Relaxed structures: VPd

Films of VPd with (100) faces were cut to different thicknesses. Each has the bulk's composition, and bare surfaces. Indices refer to the conventional cell of the ordered crystal (Pnma). On the hexagonal axes of the simpler crystal in which V and Pd aren't told apart, (100) is of the type {10-10}. The in-plane lattice was held at the bulk's, and all atoms relaxed.

VPd (Pnma), relaxed in vdW-DF3-opt2 (Quantum ESPRESSO):
{"group": "Pnma", "cell": {"a": 9.282, "b": 4.366, "c": 5.498}, "sites": [["Pd", "4c", 0.0823, 0.25, 0.7445], ["Pd", "4c", 0.1664, 0.75, 0.0037], ["V", "4c", 0.0817, 0.25, 0.2519], ["V", "4c", 0.1626, 0.75, 0.5133]]}

The (100) surface of VPd (Pnma), 4.6 Å film, relaxed in r2SCAN (our DFT code):
8
Lattice="4.3673 0 0 0 5.5141 0 0 0 16.0584" pbc="T T F"
Pd 3.276 0.391 6.348
Pd 1.092 4.193 6.682
V 3.276 2.844 7.234
V 1.092 1.106 7.673
V 3.276 4.408 8.385
V 1.092 2.67 8.825
Pd 3.276 1.321 9.377
Pd 1.092 5.123 9.711

The (100) surface of VPd (Pnma), 4.6 Å film, relaxed in PBEsol (our DFT code):
8
Lattice="4.3423 0 0 0 5.4633 0 0 0 16.0584" pbc="T T F"
Pd 3.257 0.35 6.371
Pd 1.086 4.126 6.7
V 3.257 2.797 7.222
V 1.086 1.088 7.641
V 3.257 4.376 8.417
V 1.086 2.666 8.837
Pd 3.257 1.337 9.359
Pd 1.086 5.113 9.687

The (100) surface of VPd (Pnma), 4.6 Å film, relaxed in vdW-DF3-opt2 (Quantum ESPRESSO):
8
Lattice="4.3661 0 0 0 5.4978 0 0 0 16.0584" pbc="T T F"
Pd 3.275 0.366 6.352
Pd 1.092 4.14 6.671
V 3.275 2.816 7.221
V 1.092 1.088 7.643
V 3.275 4.41 8.416
V 1.092 2.681 8.838
Pd 3.275 1.358 9.388
Pd 1.092 5.131 9.707

The (100) surface of VPd (Pnma), 9.2 Å film, spin-polarized, relaxed in r2SCAN (our DFT code):
16
Lattice="4.3673 0 0 0 5.5141 0 0 0 20.6673" pbc="T T F"
Pd 3.276 0.002 6.421
V 3.276 2.725 6.444
Pd 1.092 4.019 7.111
V 1.092 1.238 7.212
V 3.276 4.256 8.724
Pd 3.276 1.475 8.769
Pd 1.092 0.047 9.55
V 1.092 2.78 9.509
Pd 3.276 2.804 11.118
V 3.276 0.023 11.159
V 1.092 1.499 11.943
Pd 1.092 4.232 11.898
V 3.276 3.995 13.456
Pd 3.276 1.262 13.556
Pd 1.092 2.759 14.246
V 1.092 5.482 14.223

The (100) surface of VPd (Pnma), 9.2 Å film, spin-polarized, relaxed in PBEsol (our DFT code):
16
Lattice="4.3423 0 0 0 5.4633 0 0 0 20.6673" pbc="T T F"
Pd 3.257 0.071 6.503
V 3.257 2.839 6.754
Pd 1.086 3.984 7.167
V 1.086 1.264 7.304
V 3.257 4.125 8.743
Pd 3.257 1.404 8.844
V 1.086 2.708 9.464
Pd 1.086 5.458 9.55
Pd 3.257 2.727 11.118
V 3.257 5.439 11.203
Pd 1.086 4.135 11.823
V 1.086 1.394 11.925
V 3.257 3.996 13.363
Pd 3.257 1.252 13.5
V 1.086 0.107 13.913
Pd 1.086 2.803 14.164

The (100) surface of VPd (Pnma), 13.8 Å film, spin-polarized, relaxed in r2SCAN (our DFT code):
24
Lattice="4.3673 0 0 0 5.5141 0 0 0 25.2761" pbc="T T F"
V 3.276 2.693 6.368
Pd 3.276 5.489 6.359
Pd 1.092 3.973 7.043
V 1.092 1.214 7.161
Pd 3.276 1.446 8.706
V 3.276 4.221 8.653
Pd 1.092 0.001 9.478
V 1.092 2.759 9.454
V 3.276 0.007 11.05
Pd 3.276 2.803 11.058
V 1.092 1.452 11.852
Pd 1.092 4.193 11.872
Pd 3.276 1.322 13.404
V 3.276 4.062 13.424
Pd 1.092 2.711 14.218
V 1.092 5.507 14.226
Pd 3.276 -0.001 15.798
V 3.276 2.755 15.822
V 1.092 1.293 16.623
Pd 1.092 4.068 16.57
V 3.276 4.3 18.115
Pd 3.276 1.541 18.233
Pd 1.092 0.026 18.918
V 1.092 2.821 18.908

The (100) surface of VPd (Pnma), 13.8 Å film, spin-polarized, relaxed in PBEsol (our DFT code) (doubtful):
24
Lattice="4.3423 0 0 0 5.4633 0 0 0 25.2761" pbc="T T F"
Pd 3.257 0.037 6.497
V 3.257 2.792 6.74
Pd 1.086 3.944 7.168
V 1.086 1.234 7.311
V 3.257 4.1 8.728
Pd 3.257 1.383 8.842
V 1.086 2.692 9.512
Pd 1.086 5.416 9.552
Pd 3.257 2.725 11.114
V 3.257 5.368 11.17
V 1.086 1.344 11.881
Pd 1.086 4.113 11.879
Pd 3.257 1.35 13.398
V 3.257 4.119 13.395
V 1.086 0.096 14.106
Pd 1.086 2.739 14.163
Pd 3.257 0.047 15.724
V 3.257 2.771 15.764
Pd 1.086 4.08 16.434
V 1.086 1.363 16.548
V 3.257 4.229 17.965
Pd 3.257 1.519 18.108
V 1.086 2.672 18.536
Pd 1.086 5.427 18.779
